Relaxed structures from a DFT study of Zn on Pb's site in Pb2ZrTiO6 (R3m)

They can include metastable forms and reference structures, such as a clean host or a free molecule. Learned potentials proposed many of the starting structures, and made any amorphous part.

A periodic cell (36 O, 11 Pb, 6 Ti, 1 Zn and 6 Zr atoms, charge +2), relaxed in HSE06:
60
Lattice="5.7339 -6.621 -4.7477 -2.867 8.2762 -4.7477 5.7339 6.621 4.7477" pbc="T T T"
O 4.277 2.305 -7.628
Ti 2.918 1.747 -6.244
O 2.839 3.401 -5.446
O 5.746 -1.593 -5.327
O 4.228 0.798 -5.313
O 7.216 5.848 -5.331
O 1.439 5.949 -5.242
O 4.436 5.843 -5.146
Pb 6.012 3.242 -5.002
Pb 3.074 -1.514 -4.871
Zr 2.851 5.108 -4.125
Zr 5.786 0.034 -3.851
Zr 8.68 4.922 -3.881
O 4.284 -0.974 -2.953
O 1.479 3.942 -2.875
O 6.956 4.098 -2.94
O 1.485 9.026 -2.936
O 7.279 9.054 -2.908
O 7.256 -0.784 -2.785
O 5.38 1.847 -2.811
O 2.857 6.638 -2.761
O 8.471 6.653 -2.846
O 4.223 9.038 -2.836
Pb 5.517 -3.283 -2.671
O 2.863 3.523 -2.68
Pb 8.881 1.401 -2.551
Pb 5.997 6.644 -2.535
Pb -0.004 6.687 -2.424
Zn 3.488 1.675 -2.08
Ti 2.804 -1.602 -1.571
Ti 8.618 -1.667 -1.504
Ti 2.942 8.205 -1.537
Ti -0.016 3.276 -1.419
Ti 5.932 3.293 -1.428
O 2.974 0.21 -0.831
O 5.66 5.018 -0.696
O 8.743 0.032 -0.584
O 7.117 7.554 -0.572
O 2.774 9.986 -0.613
O 7.177 2.514 -0.48
O 10.051 2.601 -0.46
O 4.359 2.651 -0.472
O 1.358 7.633 -0.509
O 4.243 7.569 -0.454
O 4.329 12.571 -0.514
O 1.362 2.601 -0.421
Pb 2.976 4.858 -0.114
Pb 5.754 9.761 -0.104
Pb 5.665 0.065 -0.01
Zr 2.809 1.671 0.841
Zr 8.604 1.653 0.894
Zr 5.836 6.597 0.853
O 7.278 5.634 1.814
O 4.246 5.782 1.842
O 4.496 10.772 1.849
O 2.923 3.393 1.933
O 5.617 8.32 1.942
O 8.724 3.34 2.015
Pb 5.644 3.303 2.288
Pb 5.673 6.527 4.668

A periodic cell (36 O, 11 Pb, 6 Ti, 1 Zn and 6 Zr atoms), relaxed in HSE06:
60
Lattice="5.7339 -6.621 -4.7477 -2.867 8.2762 -4.7477 5.7339 6.621 4.7477" pbc="T T T"
O 4.272 2.397 -7.64
Ti 2.839 1.632 -6.228
O 4.292 0.836 -5.364
O 5.613 -1.636 -5.334
O 2.92 3.313 -5.326
O 1.438 5.801 -5.325
O 4.323 5.801 -5.328
O 7.174 5.803 -5.344
Pb 5.74 -6.561 -4.751
Pb 2.939 -1.584 -4.766
Pb 5.577 3.287 -4.776
Pb 3.001 8.174 -4.69
Zr 5.843 -0.044 -3.962
Zr 8.511 4.988 -3.885
Zr 2.811 4.894 -3.841
O 7.257 -0.933 -2.889
O 4.195 -0.742 -2.903
O 5.591 1.713 -2.904
O 7.082 4.011 -2.858
O 4.414 4.164 -2.903
O 2.941 6.692 -2.89
O 8.622 6.715 -2.872
O 4.288 9.001 -2.868
O 1.564 9.051 -2.9
O 7.29 9.092 -2.889
O 1.276 4.133 -2.825
Pb -0.126 6.625 -2.484
Pb 5.705 -3.338 -2.409
Pb 8.729 1.821 -2.45
Pb 5.554 6.673 -2.436
Zn 3.888 1.064 -2.016
Ti 2.817 -1.721 -1.493
Ti 8.572 -1.616 -1.496
Ti 0.088 3.28 -1.475
Ti 5.776 3.361 -1.497
Ti 2.838 8.322 -1.49
O 2.881 0.01 -0.633
O 4.273 2.478 -0.645
O 9.995 2.484 -0.594
O 5.655 4.946 -0.556
O 7.189 7.44 -0.551
O 1.437 7.46 -0.586
O 4.29 7.463 -0.565
O 2.888 9.923 -0.584
O 8.593 -0.024 -0.549
O 7.13 2.504 -0.543
O 4.348 12.405 -0.52
O 1.313 2.542 -0.411
Pb 3.003 4.931 -0.036
Pb 5.614 9.948 0.01
Zr 2.88 1.637 0.831
Zr 8.617 1.695 0.865
Zr 5.796 6.657 0.915
O 2.997 3.38 1.846
O 4.286 10.674 1.827
O 8.717 3.431 1.882
O 7.206 5.64 1.883
O 4.247 5.729 1.857
O 5.654 8.385 1.91
Pb 5.567 3.396 2.258

A periodic cell (36 O, 11 Pb, 6 Ti, 1 Zn and 6 Zr atoms, charge -1, net moment 1 μB), relaxed in HSE06:
60
Lattice="5.7339 -6.621 -4.7477 -2.867 8.2762 -4.7477 5.7339 6.621 4.7477" pbc="T T T"
O 4.212 2.478 -7.645
Ti 2.849 1.641 -6.215
O 2.866 3.33 -5.354
O 5.691 -1.66 -5.31
O 4.316 0.858 -5.341
O 1.419 5.811 -5.306
O 4.299 5.814 -5.327
O 7.159 5.825 -5.334
Pb 5.736 3.309 -4.727
Pb 2.887 8.207 -4.724
Zr 2.851 4.892 -3.852
Zr 8.585 5.01 -3.871
Zr 5.682 0.027 -3.842
O 4.211 -0.938 -2.869
O 7.226 -0.867 -2.889
O 5.829 1.786 -2.893
O 4.427 4.149 -2.88
O 7.083 4.146 -2.863
O 1.269 4.155 -2.871
O 2.884 6.681 -2.903
O 8.629 6.75 -2.876
O 1.489 9.002 -2.865
O 4.201 9.034 -2.865
O 7.252 9.058 -2.873
Pb 5.781 -3.314 -2.425
Pb 8.622 1.727 -2.428
Pb 5.663 6.535 -2.417
Pb 0.033 6.637 -2.408
Zn 2.852 1.669 -2.038
Ti 2.905 -1.624 -1.49
Ti 8.595 -1.638 -1.492
Ti 0.015 3.32 -1.481
Ti 5.713 3.293 -1.479
Ti 2.866 8.305 -1.473
O 2.831 0.002 -0.596
O 8.568 0.006 -0.588
O 1.416 2.471 -0.599
O 4.287 2.459 -0.604
O 7.154 2.526 -0.553
O 10.025 2.5 -0.552
O 5.7 4.957 -0.573
O 1.446 7.401 -0.583
O 4.275 7.416 -0.577
O 7.172 7.431 -0.579
O 4.317 12.379 -0.575
O 2.851 9.881 -0.523
Pb 0.042 0.067 0.017
Pb 8.607 4.907 -0.004
Pb 2.873 5.074 0.002
Pb 5.678 9.996 0.016
Zr 8.597 1.629 0.893
Zr 2.901 1.683 0.902
Zr 5.779 6.68 0.891
O 4.223 5.743 1.849
O 2.837 3.418 1.874
O 8.585 3.377 1.875
O 7.165 5.618 1.883
O 5.62 8.398 1.874
O 4.331 10.719 1.879
Pb 5.819 3.5 2.291

A periodic cell (36 O, 11 Pb, 6 Ti, 1 Zn and 6 Zr atoms, charge -2), relaxed in HSE06:
60
Lattice="5.7339 -6.621 -4.7477 -2.867 8.2762 -4.7477 5.7339 6.621 4.7477" pbc="T T T"
O 4.216 2.493 -7.636
Ti 2.875 1.661 -6.241
O 2.886 3.338 -5.362
O 5.636 -1.634 -5.289
O 4.332 0.882 -5.344
O 1.419 5.744 -5.284
O 4.306 5.821 -5.309
O 7.159 5.823 -5.349
Pb 5.764 3.312 -4.719
Pb 2.835 8.177 -4.705
Zr 8.584 5.032 -3.882
Zr 5.65 0.03 -3.821
Zr 2.844 4.855 -3.834
O 7.225 -0.874 -2.902
O 5.853 1.793 -2.862
O 7.089 4.174 -2.872
O 2.844 6.665 -2.907
O 8.653 6.767 -2.887
O 1.461 8.999 -2.854
O 4.187 9.018 -2.868
O 7.267 9.066 -2.895
O 4.236 -0.981 -2.812
O 1.241 4.167 -2.838
O 4.443 4.179 -2.839
Zn 2.829 1.647 -2.672
Pb 5.817 -3.321 -2.452
Pb 8.65 1.737 -2.448
Pb 5.679 6.532 -2.398
Pb 0.037 6.681 -2.421
Ti 8.584 -1.651 -1.499
Ti 2.91 -1.645 -1.454
Ti 5.719 3.3 -1.45
Ti 2.847 8.304 -1.469
Ti 0.012 3.337 -1.444
O 8.581 0.008 -0.614
O 7.203 2.565 -0.552
O 5.764 4.998 -0.567
O 1.441 7.398 -0.565
O 4.267 7.407 -0.575
O 7.16 7.456 -0.617
O 4.33 12.294 -0.577
O 9.977 2.535 -0.547
O 2.825 9.861 -0.507
O 2.828 -0.137 -0.434
O 1.292 2.517 -0.443
O 4.413 2.54 -0.431
Pb 0.075 0.114 0.004
Pb 8.62 4.818 -0.01
Pb 2.896 5.103 0.011
Pb 5.647 10.041 0.018
Zr 2.902 1.697 0.797
Zr 8.584 1.606 0.883
Zr 5.841 6.706 0.905
O 4.252 5.726 1.822
O 8.586 3.347 1.867
O 2.827 3.405 1.885
O 7.153 5.584 1.932
O 5.561 8.394 1.921
O 4.306 10.724 1.877
Pb 5.779 3.513 2.247

A periodic cell (36 O, 11 Pb, 6 Ti, 1 Zn and 6 Zr atoms, charge +1, net moment 1 μB), relaxed in HSE06:
60
Lattice="5.7339 -6.621 -4.7477 -2.867 8.2762 -4.7477 5.7339 6.621 4.7477" pbc="T T T"
O 4.294 2.375 -7.64
Ti 2.825 1.625 -6.222
O 4.292 0.818 -5.375
O 7.177 5.79 -5.353
O 5.593 -1.652 -5.296
O 2.939 3.31 -5.319
O 1.445 5.808 -5.322
O 4.356 5.76 -5.337
Pb 5.702 -6.549 -4.765
Pb 2.896 -1.566 -4.808
Pb 5.509 3.379 -4.836
Pb 3.017 8.175 -4.665
Zr 5.865 -0.053 -4.022
Zr 8.502 4.984 -3.89
Zr 2.783 4.888 -3.827
O 3.011 -3.168 -2.867
O 7.248 -0.929 -2.89
O 4.182 -0.687 -2.882
O 5.543 1.699 -2.873
O 7.077 3.999 -2.851
O 4.423 4.185 -2.911
O 2.969 6.693 -2.894
O 8.628 6.711 -2.869
O 4.297 9.01 -2.857
O 1.569 9.055 -2.901
O 7.302 9.102 -2.883
O 1.273 4.128 -2.798
Pb 8.753 1.797 -2.455
Pb -0.197 6.64 -2.528
Pb 5.523 6.685 -2.455
Pb 5.704 -3.342 -2.406
Zn 3.985 0.999 -1.962
Ti 2.808 -1.764 -1.512
Ti 8.575 -1.61 -1.503
Ti 0.092 3.277 -1.463
Ti 5.813 3.395 -1.522
Ti 2.835 8.336 -1.49
O 2.907 0.036 -0.667
O 4.257 2.437 -0.697
O 9.99 2.467 -0.592
O 1.455 7.461 -0.564
O 4.29 7.452 -0.561
O 2.904 9.923 -0.575
O 8.594 -0.037 -0.527
O 7.127 2.519 -0.532
O 5.651 4.925 -0.536
O 7.199 7.427 -0.536
O 4.365 12.419 -0.5
O 1.296 2.529 -0.392
Pb 2.997 4.988 -0.043
Pb 5.607 9.937 0.018
Zr 2.865 1.65 0.834
Zr 8.617 1.703 0.86
Zr 5.806 6.66 0.92
O 3.018 3.383 1.831
O 4.28 10.688 1.836
O 7.199 5.619 1.884
O 4.235 5.75 1.858
O 5.635 8.388 1.912
Pb 5.559 3.39 2.245

A periodic cell (36 O, 11 Pb, 6 Ti, 1 Zn and 6 Zr atoms, charge +2), relaxed in DD-RSH-CAM:
60
Lattice="5.7339 -6.621 -4.7477 -2.867 8.2762 -4.7477 5.7339 6.621 4.7477" pbc="T T T"
O 4.259 2.331 -7.627
Ti 2.914 1.753 -6.248
O 2.823 3.392 -5.445
O 5.727 -1.602 -5.318
O 4.233 0.807 -5.328
O 7.199 5.82 -5.346
O 1.434 5.927 -5.28
O 4.415 5.827 -5.179
Pb 6.042 3.221 -4.975
Pb 3.072 -1.521 -4.847
Pb 8.533 8.17 -4.795
Zr 2.839 5.12 -4.129
Zr 8.684 4.92 -3.869
Zr 5.8 0.036 -3.838
O 4.275 -0.935 -2.952
O 1.483 3.961 -2.87
O 6.963 4.095 -2.931
O 8.472 6.657 -2.868
O 1.477 9.055 -2.932
O 7.27 9.053 -2.902
O 3.006 -3.256 -2.778
O 7.266 -0.787 -2.798
O 5.394 1.854 -2.817
O 2.841 6.677 -2.798
O 4.213 9.057 -2.836
O 2.848 3.548 -2.693
Pb 5.496 -3.289 -2.648
Pb 8.894 1.387 -2.524
Pb 6.015 6.643 -2.497
Pb -0.018 6.693 -2.388
Zn 3.492 1.686 -2.072
Ti 2.8 -1.59 -1.568
Ti 8.605 -1.675 -1.499
Ti 2.947 8.213 -1.54
Ti -0.009 3.277 -1.419
Ti 5.942 3.287 -1.422
O 2.978 0.196 -0.808
O 5.678 5.005 -0.685
O 8.74 0.015 -0.582
O 7.129 7.538 -0.579
O 2.774 9.977 -0.602
O 7.182 2.494 -0.489
O 4.361 2.645 -0.496
O 10.068 2.563 -0.484
O 1.358 7.619 -0.53
O 4.249 7.557 -0.485
O 4.321 12.55 -0.541
O 1.374 2.6 -0.448
Pb 2.989 4.842 -0.088
Pb 5.747 9.743 -0.069
Pb 5.658 0.082 0.017
Zr 2.797 1.677 0.842
Zr 8.597 1.655 0.895
Zr 5.837 6.592 0.853
O 7.289 5.66 1.821
O 4.249 5.793 1.848
O 2.924 3.414 1.907
O 5.631 8.333 1.913
O 4.494 10.769 1.851
Pb 5.644 3.298 2.313

A periodic cell (36 O, 11 Pb, 6 Ti, 1 Zn and 6 Zr atoms, charge +1, net moment 1 μB), relaxed in DD-RSH-CAM:
60
Lattice="5.7339 -6.621 -4.7477 -2.867 8.2762 -4.7477 5.7339 6.621 4.7477" pbc="T T T"
O 4.297 2.373 -7.674
Ti 2.822 1.631 -6.231
O 4.285 0.833 -5.382
O 5.627 -1.65 -5.345
O 2.933 3.315 -5.332
O 1.444 5.812 -5.324
O 4.289 5.844 -5.348
O 7.151 5.824 -5.347
Pb 5.749 -6.561 -4.728
Pb 2.931 -1.564 -4.736
Pb 5.561 3.26 -4.742
Pb 3.08 8.155 -4.526
Zr 5.849 -0.06 -3.984
Zr 8.487 4.988 -3.883
Zr 2.794 4.852 -3.843
O 1.619 9.006 -3
O 7.276 -0.942 -2.919
O 4.224 -0.751 -2.911
O 5.609 1.703 -2.919
O 7.06 4.025 -2.856
O 4.404 4.151 -2.911
O 2.984 6.675 -2.903
O 8.611 6.719 -2.872
O 4.298 8.996 -2.874
O 7.302 9.092 -2.891
O 1.263 4.112 -2.836
Pb -0.202 6.625 -2.498
Pb 5.701 -3.3 -2.38
Pb 8.706 1.807 -2.417
Pb 5.59 6.612 -2.4
Zn 3.921 1.043 -2.022
Ti 2.81 -1.705 -1.483
Ti 8.559 -1.607 -1.502
Ti 0.085 3.283 -1.479
Ti 5.773 3.347 -1.49
Ti 2.86 8.308 -1.436
O 4.295 2.461 -0.656
O 2.901 0.003 -0.646
O 8.506 -0.015 -0.559
O 7.127 2.488 -0.553
O 9.992 2.469 -0.594
O 5.659 4.945 -0.558
O 1.441 7.479 -0.606
O 4.289 7.467 -0.563
O 2.865 9.92 -0.595
O 7.191 7.446 -0.549
O 4.334 12.432 -0.526
O 1.317 2.529 -0.439
Pb 3.012 4.937 -0.007
Pb 5.589 9.967 0.032
Zr 2.853 1.658 0.77
Zr 8.649 1.721 0.879
Zr 5.803 6.675 0.936
O 3.009 3.369 1.83
O 4.274 10.706 1.812
O 8.698 3.443 1.887
O 4.258 5.731 1.863
O 7.223 5.672 1.884
O 5.631 8.403 1.9
Pb 5.562 3.44 2.283

A periodic cell (36 O, 11 Pb, 6 Ti, 1 Zn and 6 Zr atoms), relaxed in DD-RSH-CAM:
60
Lattice="5.7339 -6.621 -4.7477 -2.867 8.2762 -4.7477 5.7339 6.621 4.7477" pbc="T T T"
O 4.266 2.399 -7.652
Pb 2.839 4.941 -7.128
Ti 2.835 1.634 -6.233
O 4.285 0.835 -5.375
O 7.171 5.802 -5.353
O 5.63 -1.637 -5.34
O 2.917 3.306 -5.327
O 1.43 5.79 -5.334
O 4.326 5.804 -5.341
Pb 5.574 3.286 -4.756
Pb 5.74 -6.557 -4.735
Pb 2.939 -1.58 -4.746
Pb 3 8.175 -4.67
Zr 5.854 -0.047 -3.961
Zr 8.504 4.991 -3.883
Zr 2.803 4.891 -3.836
O 7.27 -0.928 -2.894
O 4.208 -0.743 -2.907
O 5.596 1.707 -2.909
O 7.07 4.021 -2.863
O 4.403 4.149 -2.908
O 2.938 6.69 -2.898
O 8.615 6.721 -2.879
O 1.56 9.048 -2.898
O 4.279 9.003 -2.88
O 7.286 9.093 -2.892
O 1.273 4.124 -2.83
Pb -0.128 6.627 -2.458
Pb 8.724 1.823 -2.423
Pb 5.556 6.671 -2.409
Zn 3.896 1.06 -2.015
Ti 2.816 -1.72 -1.493
Ti 8.574 -1.614 -1.497
Ti 0.092 3.28 -1.471
Ti 5.778 3.359 -1.498
Ti 2.831 8.322 -1.492
O 2.901 -0.001 -0.634
O 8.593 -0.027 -0.558
O 4.296 2.466 -0.643
O 7.14 2.512 -0.56
O 10 2.487 -0.595
O 5.658 4.944 -0.568
O 7.191 7.447 -0.554
O 1.437 7.461 -0.591
O 4.285 7.466 -0.579
O 2.878 9.917 -0.589
O 4.343 12.408 -0.536
O 1.316 2.538 -0.425
Pb 3.007 4.924 -0.017
Pb 5.608 9.951 0.029
Zr 2.88 1.637 0.828
Zr 8.616 1.698 0.868
Zr 5.798 6.66 0.918
O 2.998 3.381 1.835
O 4.28 10.681 1.819
O 8.703 3.437 1.876
O 4.254 5.725 1.851
O 7.219 5.66 1.879
O 5.65 8.39 1.904
Pb 5.568 3.39 2.283

A periodic cell (36 O, 11 Pb, 6 Ti, 1 Zn and 6 Zr atoms, charge -1, net moment 1 μB), relaxed in DD-RSH-CAM:
60
Lattice="5.7339 -6.621 -4.7477 -2.867 8.2762 -4.7477 5.7339 6.621 4.7477" pbc="T T T"
O 4.216 2.476 -7.648
Ti 2.847 1.639 -6.216
O 2.865 3.323 -5.356
O 5.697 -1.664 -5.321
O 4.307 0.852 -5.345
O 1.415 5.809 -5.319
O 4.304 5.814 -5.339
O 7.158 5.829 -5.342
Pb 5.78 -6.552 -4.71
Pb 5.737 3.307 -4.71
Pb 2.884 8.208 -4.707
Zr 8.583 5.011 -3.867
Zr 5.68 0.024 -3.838
Zr 2.85 4.891 -3.85
O 4.21 -0.944 -2.873
O 7.229 -0.864 -2.894
O 5.817 1.783 -2.896
O 4.426 4.147 -2.886
O 7.081 4.137 -2.875
O 1.27 4.15 -2.874
O 2.88 6.68 -2.91
O 8.623 6.751 -2.878
O 1.496 9.007 -2.869
O 4.202 9.03 -2.871
O 7.255 9.062 -2.879
Pb 5.781 -3.314 -2.397
Pb 8.621 1.724 -2.403
Pb 5.664 6.536 -2.393
Pb 0.031 6.637 -2.381
Zn 2.852 1.669 -2.025
Ti 2.904 -1.621 -1.492
Ti 8.597 -1.637 -1.493
Ti 0.018 3.317 -1.482
Ti 5.708 3.29 -1.481
Ti 2.867 8.31 -1.475
O 2.84 -0.002 -0.602
O 8.572 0.001 -0.594
O 1.413 2.472 -0.604
O 4.287 2.465 -0.606
O 7.149 2.522 -0.567
O 10.026 2.501 -0.564
O 5.701 4.953 -0.588
O 1.447 7.411 -0.59
O 4.272 7.418 -0.587
O 7.172 7.434 -0.585
O 4.315 12.39 -0.584
O 2.858 9.881 -0.536
Pb 8.606 4.907 0.015
Pb 2.873 5.073 0.02
Pb 5.677 9.995 0.035
Zr 8.596 1.627 0.895
Zr 2.905 1.686 0.907
Zr 5.779 6.681 0.894
O 4.223 5.746 1.845
O 2.841 3.423 1.87
O 8.581 3.379 1.863
O 7.169 5.62 1.875
O 5.624 8.4 1.868
O 4.336 10.722 1.868
Pb 5.817 3.503 2.314

A periodic cell (36 O, 11 Pb, 6 Ti, 1 Zn and 6 Zr atoms, charge -2), relaxed in DD-RSH-CAM:
60
Lattice="5.7339 -6.621 -4.7477 -2.867 8.2762 -4.7477 5.7339 6.621 4.7477" pbc="T T T"
O 4.218 2.489 -7.641
Ti 2.872 1.66 -6.239
O 2.886 3.332 -5.365
O 7.158 5.825 -5.358
O 5.64 -1.638 -5.296
O 4.326 0.876 -5.349
O 1.416 5.742 -5.294
O 4.311 5.818 -5.327
Pb 5.766 3.309 -4.697
Pb 2.831 8.18 -4.69
Zr 8.582 5.036 -3.879
Zr 5.65 0.026 -3.819
Zr 2.842 4.855 -3.832
O 7.227 -0.87 -2.906
O 5.841 1.79 -2.865
O 7.09 4.166 -2.884
O 2.843 6.664 -2.916
O 8.644 6.767 -2.886
O 1.47 9.001 -2.866
O 4.186 9.016 -2.875
O 7.269 9.07 -2.897
O 4.233 -0.983 -2.817
O 1.242 4.162 -2.839
O 4.442 4.174 -2.847
Zn 2.825 1.645 -2.647
Pb 5.817 -3.325 -2.422
Pb 8.649 1.734 -2.423
Pb 5.681 6.534 -2.374
Pb 0.034 6.682 -2.393
Ti 8.587 -1.651 -1.501
Ti 2.909 -1.645 -1.453
Ti 5.716 3.298 -1.45
Ti 2.849 8.31 -1.474
Ti 0.012 3.335 -1.443
O 8.584 0.001 -0.618
O 9.976 2.536 -0.558
O 7.2 2.562 -0.562
O 5.763 4.994 -0.58
O 1.442 7.41 -0.577
O 4.262 7.412 -0.587
O 7.16 7.455 -0.621
O 4.327 12.307 -0.581
O 2.832 9.862 -0.521
O 2.836 -0.141 -0.444
O 1.286 2.518 -0.448
O 4.413 2.544 -0.441
Pb 0.08 0.115 0.026
Pb 8.619 4.816 0.01
Pb 2.896 5.103 0.027
Pb 5.645 10.043 0.038
Zr 2.905 1.701 0.794
Zr 8.584 1.602 0.885
Zr 5.841 6.707 0.908
O 4.252 5.731 1.819
O 8.584 3.346 1.855
O 2.833 3.412 1.874
O 7.156 5.582 1.925
O 5.565 8.398 1.914
O 4.31 10.728 1.865
Pb 5.78 3.518 2.273

A periodic cell (36 O, 11 Pb, 6 Ti, 1 Zn and 6 Zr atoms, charge +1, net moment 1 μB), relaxed in DD-RSH-CAM:
60
Lattice="5.7339 -6.621 -4.7477 -2.867 8.2762 -4.7477 5.7339 6.621 4.7477" pbc="T T T"
O 4.313 2.381 -7.639
Pb 2.824 4.941 -7.118
Ti 2.817 1.623 -6.21
O 4.297 0.806 -5.384
O 4.406 5.681 -5.362
O 7.164 5.759 -5.357
O 5.641 -1.694 -5.306
O 2.97 3.304 -5.313
O 1.459 5.782 -5.337
Pb 5.466 3.525 -4.831
Pb 5.707 -6.534 -4.738
Pb 2.898 -1.556 -4.734
Pb 2.979 8.224 -4.661
Zr 5.868 -0.128 -4.064
Zr 8.483 4.983 -3.871
Zr 2.743 4.897 -3.809
O 2.996 -3.157 -2.874
O 7.265 -0.944 -2.887
O 4.23 -0.637 -2.912
O 5.649 1.747 -2.919
O 4.395 4.174 -2.905
O 2.974 6.697 -2.91
O 8.652 6.724 -2.875
O 4.302 9.011 -2.881
O 1.585 9.057 -2.912
O 7.304 9.105 -2.865
O 7.052 4.049 -2.836
O 1.261 4.094 -2.82
Pb -0.258 6.711 -2.544
Pb 8.743 1.822 -2.437
Pb 5.489 6.713 -2.447
Zn 3.781 1.036 -2.034
Ti 2.792 -1.733 -1.471
Ti 8.594 -1.579 -1.521
Ti 0.102 3.245 -1.482
Ti 5.8 3.409 -1.478
Ti 2.813 8.319 -1.478
O 4.317 2.389 -0.736
O 2.893 -0.04 -0.587
O 10.018 2.441 -0.588
O 7.151 2.524 -0.554
O 1.468 7.453 -0.58
O 4.3 7.471 -0.572
O 2.883 9.92 -0.582
O 8.596 -0.057 -0.528
O 1.34 2.492 -0.45
O 5.642 4.935 -0.503
O 7.211 7.441 -0.52
O 4.362 12.394 -0.506
Pb 3.018 4.944 -0.009
Pb 5.557 9.937 0.018
Zr 2.875 1.632 0.803
Zr 8.626 1.717 0.879
Zr 5.799 6.658 0.931
O 3.059 3.371 1.784
O 4.256 10.665 1.826
O 4.25 5.744 1.88
O 7.244 5.686 1.899
O 5.631 8.385 1.908
Pb 5.541 3.331 2.289

A periodic cell (36 O, 12 Pb, 6 Ti and 6 Zr atoms), relaxed in DD-RSH-CAM:
60
Lattice="5.7339 -6.621 -4.7477 -2.867 8.2762 -4.7477 5.7339 6.621 4.7477" pbc="T T T"
O 4.252 2.407 -7.642
Ti 2.802 1.668 -6.245
O 5.673 -1.663 -5.343
O 4.285 0.834 -5.343
O 2.889 3.31 -5.34
O 1.445 5.81 -5.348
O 4.325 5.791 -5.341
O 7.17 5.797 -5.344
Pb 5.615 3.344 -4.753
Pb 5.727 -6.569 -4.74
Pb 2.932 -1.62 -4.736
Zr 5.78 0.02 -3.883
Zr 2.79 4.964 -3.87
Zr 8.521 4.987 -3.877
O 7.25 -0.912 -2.877
O 4.227 -0.838 -2.916
O 5.643 1.752 -2.895
O 1.301 4.084 -2.875
O 4.352 4.11 -2.909
O 7.058 4.059 -2.877
O 2.932 6.716 -2.893
O 8.647 6.715 -2.883
O 4.254 9.032 -2.898
O 1.541 9.051 -2.897
O 7.272 9.065 -2.888
Pb 5.704 -3.252 -2.398
Pb 3.007 1.615 -2.421
Pb 8.709 1.79 -2.415
Pb 5.522 6.649 -2.438
Pb -0.179 6.669 -2.422
Ti 2.825 -1.664 -1.495
Ti 8.569 -1.607 -1.501
Ti 0.043 3.331 -1.493
Ti 5.755 3.329 -1.495
Ti 2.806 8.302 -1.494
O 2.884 -0.001 -0.609
O 8.612 -0.016 -0.576
O 1.396 2.493 -0.557
O 4.298 2.483 -0.602
O 7.146 2.496 -0.576
O 10.029 2.476 -0.599
O 5.671 4.955 -0.596
O 1.438 7.465 -0.585
O 4.283 7.458 -0.592
O 7.179 7.465 -0.568
O 2.878 9.928 -0.593
O 4.328 12.419 -0.57
Pb 5.746 0.018 0.01
Pb 2.931 4.955 0.008
Pb 5.604 9.929 0.005
Zr 2.865 1.652 0.862
Zr 8.598 1.682 0.879
Zr 5.759 6.632 0.872
O 2.925 3.392 1.845
O 4.235 5.723 1.843
O 4.307 10.684 1.839
O 8.655 3.422 1.863
O 7.25 5.723 1.866
O 5.659 8.369 1.853
Pb 5.621 3.369 2.331
